Relaxed structures: TiSi

Films of TiSi with (100) faces were cut to different thicknesses. Each has the bulk's composition, and bare surfaces. The in-plane lattice was held at the bulk's, and all atoms relaxed.

The (100) surface of TiSi (Cmmm), 3.7 Å film, relaxed in PBE (Quantum ESPRESSO):
4
Lattice="3.8099 0 0 0 4.1917 0 0 0 14.8294" pbc="T T F"
Ti 0 2.309 6.408
Si 1.905 0.213 6.532
Si 1.905 2.309 8.297
Ti 0 0.213 8.421
